Relaxed structures: Ag2CdSnS2Se2

In Ag2CdSnS2Se2, one S atom in 8 was replaced by O, As or Br. All runs used one cell of 32 atoms, in which the atoms and the lattice relaxed.

Ag2CdSnS2Se2 (Fmm2), relaxed in SG4 (VASP):
{"group": "Fmm2", "cell": {"a": 8.137, "b": 8.379, "c": 11.928}, "sites": [["Ag", "8b", 0.25, 0.25, 0.4982], ["Cd", "4a", 0, 0, 0.7684], ["S", "8d", 0.2387, 0, 0.3874], ["Se", "8c", 0, 0.2454, 0.1364], ["Sn", "4a", 0, 0, 0.2631]]}

Ag2CdSnS2Se2 (Fmm2), relaxed in HISS (our DFT code):
{"group": "Fmm2", "cell": {"a": 8.172, "b": 8.366, "c": 12.224}, "sites": [["Ag", "8b", 0.25, 0.25, 0.0004], ["Cd", "4a", 0, 0, 0.7672], ["S", "8d", 0.2362, 0, 0.3809], ["Se", "8c", 0, 0.2422, 0.1413], ["Sn", "4a", 0, 0, 0.2631]]}

O substituting for S in Ag2CdSnS2Se2 (Fmm2), 1 in 8, relaxed in r2SCAN (our DFT code):
32
Lattice="0 -8.3768 0 -8.0939 -4.1884 6.0123 -8.1113 -4.1884 -6.0362" pbc="T T T"
Se -8.067 -10.485 -4.247
Se -8.067 -6.269 -4.247
Sn -12.152 -8.377 -2.941
Cd -12.154 -12.565 -2.83
Sn -8.109 -12.565 -2.797
Sn -4.195 -8.377 -2.762
Cd -4.082 -4.188 -2.723
Cd -7.892 -8.377 -2.606
O -5.854 -8.377 -1.646
S -14.113 -8.377 -1.481
S -14.287 -12.565 -1.407
S -10.072 -12.565 -1.357
S -10.227 -8.377 -1.425
S -2.163 -8.377 -1.391
S -1.905 -4.188 -1.372
S -6.206 -4.188 -1.282
Ag -6.056 -10.243 -0.196
Ag -6.056 -6.511 -0.196
Ag -14.21 -14.697 -0.052
Ag -14.21 -10.433 -0.052
Ag -10.213 -10.446 0.019
Ag -10.213 -6.307 0.019
Ag -1.93 -6.295 0.025
Ag -1.93 -2.082 0.025
Se -8.061 -10.384 1.578
Se -8.061 -6.37 1.578
Se -4.067 -6.255 1.604
Se -4.067 -2.122 1.604
Se -12.224 -14.606 1.734
Se -12.224 -10.525 1.734
Cd -8.15 -12.565 3.113
Sn -8.096 -8.377 3.134

O substituting for S in Ag2CdSnS2Se2 (Fmm2), 1 in 8, relaxed in PBEsol (our DFT code):
32
Lattice="0 -8.328 0 -8.0477 -4.164 5.899 -8.064 -4.164 -5.921" pbc="T T T"
Se -8.023 -10.394 -4.209
Se -8.023 -6.262 -4.209
Sn -12.084 -8.328 -2.876
Cd -12.095 -12.492 -2.764
Sn -8.075 -12.492 -2.77
Sn -4.175 -8.328 -2.691
Cd -4.053 -4.164 -2.693
Cd -7.861 -8.328 -2.536
O -5.841 -8.328 -1.555
S -14.05 -8.328 -1.406
S -14.196 -12.492 -1.338
S -10.031 -12.492 -1.303
S -10.157 -8.328 -1.344
S -2.121 -8.328 -1.327
S -6.157 -4.164 -1.262
S -1.921 -4.164 -1.31
Ag -6.012 -10.235 -0.199
Ag -6.012 -6.421 -0.199
Ag -14.122 -14.607 -0.053
Ag -14.122 -10.377 -0.053
Ag -10.131 -10.396 0.019
Ag -10.131 -6.26 0.019
Ag -1.936 -6.256 0.02
Ag -1.936 -2.072 0.02
Se -4.049 -10.417 1.547
Se -8.001 -10.342 1.518
Se -8.001 -6.314 1.518
Se -4.049 -6.239 1.547
Se -12.146 -14.527 1.663
Se -12.146 -10.457 1.663
Cd -8.099 -12.492 3.062
Sn -8.057 -8.328 3.078

O substituting for S in Ag2CdSnS2Se2 (Fmm2), 1 in 8, relaxed in SG4 (VASP):
32
Lattice="0 -8.3373 0 -8.0358 -4.1687 5.9021 -8.0524 -4.1687 -5.9246" pbc="T T T"
Se -8.008 -10.414 -4.206
Se -8.008 -6.261 -4.206
Sn -12.068 -8.337 -2.879
Cd -12.08 -12.506 -2.765
Sn -8.066 -12.506 -2.764
Sn -4.165 -8.337 -2.699
Cd -4.054 -4.169 -2.686
Cd -7.86 -8.337 -2.539
O -5.826 -8.337 -1.557
S -14.027 -8.337 -1.412
S -14.185 -12.506 -1.337
S -10.014 -12.506 -1.298
S -10.153 -8.337 -1.343
S -2.126 -8.337 -1.328
S -6.16 -4.169 -1.251
S -1.913 -4.169 -1.308
Ag -5.996 -10.245 -0.207
Ag -5.996 -6.429 -0.207
Ag -14.102 -14.626 -0.063
Ag -14.102 -10.386 -0.063
Ag -10.115 -10.406 0.018
Ag -10.115 -6.269 0.018
Ag -1.926 -6.265 0.015
Ag -1.926 -2.073 0.015
Se -7.984 -10.346 1.52
Se -7.984 -6.328 1.52
Se -4.039 -6.241 1.55
Se -4.039 -2.096 1.55
Se -12.131 -14.542 1.666
Se -12.131 -10.47 1.666
Cd -8.093 -12.506 3.057
Sn -8.047 -8.337 3.081

O substituting for S in Ag2CdSnS2Se2 (Fmm2), 1 in 8, relaxed in HISS (our DFT code):
32
Lattice="0 -8.3292 0 -8.0565 -4.1646 6.0542 -8.0752 -4.1646 -6.0801" pbc="T T T"
Se -8.037 -10.443 -4.268
Se -8.037 -6.216 -4.268
Sn -12.092 -8.329 -2.949
Cd -12.095 -12.494 -2.847
Sn -4.188 -8.329 -2.786
Sn -8.07 -4.165 -2.828
Cd -4.056 -4.165 -2.775
Cd -7.844 -8.329 -2.667
O -5.83 -8.329 -1.698
S -14.037 -8.329 -1.522
S -10.176 -8.329 -1.478
S -10.006 -12.494 -1.406
S -2.185 -8.329 -1.432
S -6.177 -4.165 -1.35
S -1.893 -4.165 -1.424
Ag -6.029 -10.204 -0.162
Ag -6.029 -6.454 -0.162
Ag -14.137 -14.611 -0.038
Ag -14.137 -10.376 -0.038
Ag -10.155 -10.386 0.024
Ag -10.155 -6.272 0.024
Ag -1.943 -6.252 0.033
Ag -1.943 -2.077 0.033
Se -8.031 -10.319 1.632
Se -8.031 -6.339 1.632
Se -4.047 -6.207 1.659
Se -4.047 -2.123 1.659
Se -12.163 -14.506 1.764
Se -12.163 -10.482 1.764
Cd -8.12 -12.494 3.15
Sn -8.057 -8.329 3.161
S -6.155 -8.329 4.626

As substituting for S in Ag2CdSnS2Se2 (Fmm2), 1 in 8, relaxed in r2SCAN (our DFT code):
32
Lattice="0 -8.3629 0 -8.2416 -4.1815 6.1211 -8.236 -4.1815 -6.1133" pbc="T T T"
Se -8.273 -10.485 -4.455
Se -8.273 -6.241 -4.455
Sn -8.261 -12.544 -2.966
Cd -4.044 -4.181 -2.948
Cd -12.363 -12.544 -2.841
Sn -12.36 -8.363 -2.848
Cd -8.208 -8.363 -2.798
Sn -4.202 -8.363 -2.843
S -10.175 -12.544 -1.456
S -2.161 -8.363 -1.452
S -6.248 -4.181 -1.524
S -14.508 -12.544 -1.415
S -14.321 -8.363 -1.398
S -10.406 -8.363 -1.415
As -6.169 -8.363 -1.182
Ag -14.409 -14.633 0.05
Ag -6.172 -10.608 0.025
Ag -14.409 -10.456 0.05
Ag -10.276 -10.463 -0.012
Ag -10.276 -6.263 -0.012
Ag -2.09 -6.287 -0.03
Ag -6.172 -6.118 0.025
Ag -2.09 -2.076 -0.03
Se -12.321 -14.553 1.67
Se -12.321 -10.536 1.67
Se -8.243 -10.419 1.713
Se -8.243 -6.307 1.713
Se -4.117 -6.203 1.706
Se -4.117 -2.16 1.706
Sn -8.216 -8.363 3.224
Cd -8.247 -12.544 3.326
S -10.182 -8.363 4.673

As substituting for S in Ag2CdSnS2Se2 (Fmm2), 1 in 8, relaxed in PBEsol (our DFT code):
32
Lattice="0 -8.3124 0 -8.1932 -4.1562 6.003 -8.185 -4.1562 -5.9919" pbc="T T T"
Se -8.22 -10.401 -4.402
Se -8.22 -6.224 -4.402
Sn -8.205 -12.469 -2.908
Cd -4.022 -4.156 -2.889
Cd -12.286 -12.469 -2.787
Sn -12.277 -8.312 -2.788
Sn -4.185 -8.312 -2.78
Cd -8.139 -8.312 -2.741
S -6.186 -4.156 -1.463
S -10.13 -12.469 -1.392
S -10.309 -8.312 -1.355
S -2.135 -8.312 -1.386
S -1.949 -4.156 -1.384
S -14.398 -12.469 -1.349
S -14.247 -8.312 -1.327
As -6.14 -8.312 -1.1
Ag -14.324 -14.542 0.042
Ag -14.324 -10.395 0.042
Ag -10.223 -10.4 -0.03
Ag -10.223 -6.225 -0.03
Ag -2.07 -6.244 -0.042
Ag -2.07 -2.068 -0.042
Ag -6.151 -10.56 0.052
Ag -6.151 -6.064 0.052
Se -12.247 -14.479 1.605
Se -12.247 -10.458 1.605
Se -4.085 -6.181 1.635
Se -4.085 -2.131 1.635
Se -8.214 -10.378 1.65
Se -8.214 -6.246 1.65
Sn -8.167 -8.312 3.165
Cd -8.194 -12.469 3.276

As substituting for S in Ag2CdSnS2Se2 (Fmm2), 1 in 8, relaxed in SG4 (VASP):
32
Lattice="0 -8.3133 0 -8.1787 -4.1566 6.0097 -8.1723 -4.1566 -6.0008" pbc="T T T"
Se -8.212 -10.4 -4.404
Se -8.212 -6.227 -4.404
Sn -8.193 -12.47 -2.921
Cd -4 -4.157 -2.907
Cd -12.266 -12.47 -2.797
Sn -12.256 -8.313 -2.793
Sn -4.186 -8.313 -2.773
Cd -8.108 -8.313 -2.727
S -6.177 -4.157 -1.487
S -14.379 -12.47 -1.353
S -10.105 -12.47 -1.402
S -10.299 -8.313 -1.359
S -2.137 -8.313 -1.39
S -1.935 -4.157 -1.389
S -14.214 -8.313 -1.329
As -6.118 -8.313 -1.069
Ag -14.304 -14.544 0.042
Ag -6.149 -10.585 0.049
Ag -14.304 -10.396 0.042
Ag -10.209 -10.402 -0.041
Ag -10.209 -6.224 -0.041
Ag -2.07 -6.246 -0.048
Ag -6.149 -6.042 0.049
Ag -2.07 -2.067 -0.048
Se -12.226 -14.468 1.608
Se -12.226 -10.472 1.608
Se -4.082 -6.175 1.636
Se -4.082 -2.138 1.636
Se -8.206 -10.375 1.654
Se -8.206 -6.252 1.654
Sn -8.147 -8.313 3.168
Cd -8.175 -4.157 3.281

Br substituting for S in Ag2CdSnS2Se2 (Fmm2), 1 in 8, relaxed in r2SCAN (our DFT code):
32
Lattice="0 -8.4074 0 -8.3629 -4.2037 6.1627 -8.3021 -4.2037 -6.0784" pbc="T T T"
Se -8.237 -10.556 -4.434
Se -8.237 -6.259 -4.434
Cd -8.592 -8.407 -2.935
Sn -4.147 -8.407 -2.887
Sn -8.274 -4.204 -2.916
Cd -4.013 -4.204 -2.931
Cd -12.475 -12.611 -2.811
Sn -12.554 -8.407 -2.847
S -10.238 -12.611 -1.457
S -6.246 -4.204 -1.537
S -14.626 -12.611 -1.382
S -14.485 -8.407 -1.369
S -10.599 -8.407 -1.396
S -2.162 -8.407 -1.354
Br -6.574 -8.407 -1.094
Ag -10.402 -10.534 -0.029
Ag -10.402 -6.281 -0.029
Ag -2.032 -6.297 0.001
Ag -2.032 -2.11 0.001
Ag -14.476 -14.701 0.064
Ag -14.476 -10.521 0.064
Ag -6.34 -10.966 0.325
Ag -6.34 -5.848 0.325
Se -12.412 -10.536 1.684
Se -12.412 -6.279 1.684
Se -4.127 -6.242 1.695
Se -4.127 -2.165 1.695
Se -8.439 -10.49 1.799
Se -8.439 -6.325 1.799
Sn -8.312 -8.407 3.272
Cd -8.404 -12.611 3.423
S -10.271 -8.407 4.738

Br substituting for S in Ag2CdSnS2Se2 (Fmm2), 1 in 8, relaxed in PBEsol (our DFT code):
32
Lattice="0 -8.3752 0 -8.3087 -4.1876 6.0122 -8.2659 -4.1876 -5.9538" pbc="T T T"
Se -8.205 -10.504 -4.373
Se -8.205 -6.246 -4.373
Cd -8.531 -8.375 -2.88
Sn -4.078 -8.375 -2.855
Cd -12.419 -12.563 -2.752
Sn -12.477 -8.375 -2.801
Sn -8.245 -4.188 -2.838
Cd -4.027 -4.188 -2.821
S -10.228 -12.563 -1.38
S -6.216 -4.188 -1.435
S -1.932 -4.188 -1.352
S -14.545 -12.563 -1.333
S -14.427 -8.375 -1.323
S -10.511 -8.375 -1.339
S -2.109 -8.375 -1.3
Br -6.426 -8.375 -1.13
Ag -14.432 -14.645 0.022
Ag -14.432 -10.48 0.022
Ag -10.381 -10.489 -0.048
Ag -10.381 -6.261 -0.048
Ag -2.01 -6.276 -0.017
Ag -2.01 -2.1 -0.017
Ag -6.278 -10.873 0.332
Ag -6.278 -5.877 0.332
Se -12.383 -10.457 1.605
Se -12.383 -6.294 1.605
Se -4.079 -6.241 1.622
Se -4.079 -2.134 1.622
Se -8.405 -10.459 1.691
Se -8.405 -6.291 1.691
Sn -8.274 -8.375 3.181
Cd -8.326 -12.563 3.303

Br substituting for S in Ag2CdSnS2Se2 (Fmm2), 1 in 8, relaxed in SG4 (VASP):
32
Lattice="0 -8.3786 0 -8.297 -4.1893 6.0254 -8.2523 -4.1893 -5.9642" pbc="T T T"
Se -8.179 -10.511 -4.377
Se -8.179 -6.247 -4.377
Cd -8.516 -8.379 -2.877
Cd -12.396 -12.568 -2.766
Sn -12.462 -8.379 -2.809
Sn -4.09 -8.379 -2.848
Sn -8.223 -4.189 -2.847
Cd -4.005 -4.189 -2.833
S -10.199 -12.568 -1.393
S -6.202 -4.189 -1.447
S -1.913 -4.189 -1.354
S -14.522 -12.568 -1.34
S -14.401 -8.379 -1.332
S -10.508 -8.379 -1.343
S -2.124 -8.379 -1.298
Br -6.418 -8.379 -1.11
Ag -10.381 -10.498 -0.064
Ag -10.381 -6.259 -0.064
Ag -14.399 -14.652 0.012
Ag -14.399 -10.483 0.012
Ag -1.989 -6.279 -0.02
Ag -1.989 -2.1 -0.02
Ag -6.284 -10.932 0.37
Ag -6.284 -5.825 0.37
Se -12.363 -10.471 1.615
Se -12.363 -6.286 1.615
Se -4.066 -6.235 1.622
Se -4.066 -2.144 1.622
Se -8.414 -10.459 1.7
Se -8.414 -6.298 1.7
Sn -8.256 -8.379 3.188
Cd -8.325 -12.568 3.312
